Relaxed structures: GdH3O3

In GdH3O3, every Gd atom was replaced by Y, La or Dy. Each began in the structure of GdH3O3, and the atoms and the lattice relaxed within its symmetry.

YH3O3 (P63/m), held on the lattice of GdH3O3, relaxed in PBE (VASP):
{"group": "P6_3/m", "cell": {"a": 6.415, "c": 3.621}, "sites": [["H", "6h", 0.1377, 0.2817, 0.75], ["O", "6h", 0.0863, 0.4012, 0.75], ["Y", "2c", "1/3", "2/3", 0.25]]}
